Relaxed structures: MgBr2

Biaxial strain was applied to MgBr2 in the (0001) plane. Positive strain is tensile. The atoms and the rest of the lattice relaxed, so that the only stress is the imposed one.

MgBr2 (P-3m1), relaxed in PBE+D3 (Quantum ESPRESSO):
{"group": "P-3m1", "cell": {"a": 3.845, "c": 6.323}, "sites": [["Br", "2d", "1/3", "2/3", 0.2391], ["Mg", "1a", 0, 0, 0]]}

MgBr2 (P-3m1), +1% biaxial strain in the (0001) plane, relaxed in PBE+D3 (Quantum ESPRESSO):
{"group": "P-3m1", "cell": {"a": 3.884, "c": 6.285}, "sites": [["Br", "2d", "1/3", "2/3", 0.2383], ["Mg", "1a", 0, 0, 0]]}
